Relaxed structures: Cu2HgSnTe4

In Cu2HgSnTe4, one Hg atom in 4 was replaced by As or Pt. All runs used one cell of 32 atoms, in which the atoms and the lattice relaxed.

As substituting for Hg in Cu2HgSnTe4 (I-42m), 1 in 4, relaxed in r2SCAN (our DFT code):
{"group": "I-4m2", "cell": {"a": 8.883, "c": 24.687}, "sites": [["As", "2a", 0, 0, 0], ["Cu", "16j", 0.2483, 0.2501, 0.1253], ["Hg", "2b", 0, 0, 0.5], ["Hg", "2c", 0, 0.5, 0.25], ["Hg", "2d", 0, 0.5, 0.75], ["Sn", "4e", 0, 0, 0.252], ["Sn", "4f", 0, 0.5, 0.0008], ["Te", "8i", 0, 0.2462, 0.1796], ["Te", "8i", 0, 0.2502, 0.9286], ["Te", "8i", 0, 0.2517, 0.6773], ["Te", "8i", 0, 0.2517, 0.4282]]}

As substituting for Hg in Cu2HgSnTe4 (I-42m), 1 in 4, relaxed in PBEsol (our DFT code):
{"group": "I-4m2", "cell": {"a": 8.793, "c": 24.512}, "sites": [["As", "2a", 0, 0, 0], ["Cu", "16j", 0.2482, 0.2507, 0.1254], ["Hg", "2b", 0, 0, 0.5], ["Hg", "2c", 0, 0.5, 0.25], ["Hg", "2d", 0, 0.5, 0.75], ["Sn", "4e", 0, 0, 0.2522], ["Sn", "4f", 0, 0.5, 0.0006], ["Te", "8i", 0, 0.2479, 0.179], ["Te", "8i", 0, 0.2487, 0.9274], ["Te", "8i", 0, 0.25, 0.4277], ["Te", "8i", 0, 0.2539, 0.6765]]}

As substituting for Hg in Cu2HgSnTe4 (I-42m), 1 in 4, relaxed in vdW-DF2 (VASP):
{"group": "I-4m2", "cell": {"a": 9.295, "c": 25.779}, "sites": [["As", "2a", 0, 0, 0], ["Cu", "16j", 0.248, 0.251, 0.1257], ["Hg", "2b", 0, 0, 0.5], ["Hg", "2c", 0, 0.5, 0.25], ["Hg", "2d", 0, 0.5, 0.75], ["Sn", "4e", 0, 0, 0.2523], ["Sn", "4f", 0, 0.5, 0.0011], ["Te", "8i", 0, 0.2446, 0.1796], ["Te", "8i", 0, 0.248, 0.9291], ["Te", "8i", 0, 0.2509, 0.6769], ["Te", "8i", 0, 0.2531, 0.4278]]}

As substituting for Hg in Cu2HgSnTe4 (I-42m), 1 in 4, relaxed in HSE06 (our DFT code):
{"group": "I-4m2", "cell": {"a": 8.947, "c": 24.486}, "sites": [["As", "2a", 0, 0, 0], ["Cu", "16j", 0.2479, 0.2492, 0.1251], ["Hg", "2b", 0, 0, 0.5], ["Hg", "2c", 0, 0.5, 0.25], ["Hg", "2d", 0, 0.5, 0.75], ["Sn", "4e", 0, 0, 0.2521], ["Sn", "4f", 0, 0.5, 0.0016], ["Te", "8i", 0, 0.2446, 0.1808], ["Te", "8i", 0, 0.2498, 0.6784], ["Te", "8i", 0, 0.2516, 0.9314], ["Te", "8i", 0, 0.2523, 0.4291]]}

Pt substituting for Hg in Cu2HgSnTe4 (I-42m), 1 in 4, relaxed in r2SCAN (our DFT code):
{"group": "I-4m2", "cell": {"a": 8.778, "c": 24.659}, "sites": [["Cu", "16j", 0.2444, 0.2471, 0.8769], ["Hg", "2b", 0, 0, 0.5], ["Hg", "2c", 0, 0.5, 0.25], ["Hg", "2d", 0, 0.5, 0.75], ["Pt", "2a", 0, 0, 0], ["Sn", "4e", 0, 0, 0.2527], ["Sn", "4f", 0, 0.5, 0.5023], ["Te", "8i", 0, 0.2324, 0.9339], ["Te", "8i", 0, 0.2458, 0.1794], ["Te", "8i", 0, 0.2522, 0.6761], ["Te", "8i", 0, 0.255, 0.4294]]}

Pt substituting for Hg in Cu2HgSnTe4 (I-42m), 1 in 4, relaxed in PBEsol (our DFT code):
{"group": "I-4m2", "cell": {"a": 8.707, "c": 24.449}, "sites": [["Cu", "16j", 0.2451, 0.2472, 0.8768], ["Hg", "2b", 0, 0, 0.5], ["Hg", "2c", 0, 0.5, 0.25], ["Hg", "2d", 0, 0.5, 0.75], ["Pt", "2a", 0, 0, 0], ["Sn", "4e", 0, 0, 0.2527], ["Sn", "4f", 0, 0.5, 0.5026], ["Te", "8i", 0, 0.2308, 0.9331], ["Te", "8i", 0, 0.2475, 0.1786], ["Te", "8i", 0, 0.2535, 0.429], ["Te", "8i", 0, 0.2542, 0.6754]]}

Pt substituting for Hg in Cu2HgSnTe4 (I-42m), 1 in 4, relaxed in vdW-DF2 (VASP):
{"group": "I-4m2", "cell": {"a": 9.22, "c": 25.662}, "sites": [["Cu", "16j", 0.2432, 0.2462, 0.8768], ["Hg", "2b", 0, 0, 0.5], ["Hg", "2c", 0, 0.5, 0.25], ["Hg", "2d", 0, 0.5, 0.75], ["Pt", "2a", 0, 0, 0], ["Sn", "4e", 0, 0, 0.2536], ["Sn", "4f", 0, 0.5, 0.5011], ["Te", "8i", 0, 0.2315, 0.9349], ["Te", "8i", 0, 0.2441, 0.1794], ["Te", "8i", 0, 0.2534, 0.6749], ["Te", "8i", 0, 0.2558, 0.4287]]}

Pt substituting for Hg in Cu2HgSnTe4 (I-42m), 1 in 4, relaxed in HSE06 (our DFT code):
{"group": "I-4m2", "cell": {"a": 8.783, "c": 24.719}, "sites": [["Cu", "16j", 0.2448, 0.2476, 0.8767], ["Hg", "2b", 0, 0, 0.5], ["Hg", "2c", 0, 0.5, 0.25], ["Hg", "2d", 0, 0.5, 0.75], ["Pt", "2a", 0, 0, 0], ["Sn", "4e", 0, 0, 0.2523], ["Sn", "4f", 0, 0.5, 0.5025], ["Te", "8i", 0, 0.2333, 0.9346], ["Te", "8i", 0, 0.2447, 0.1807], ["Te", "8i", 0, 0.2501, 0.6779], ["Te", "8i", 0, 0.2563, 0.4305]]}
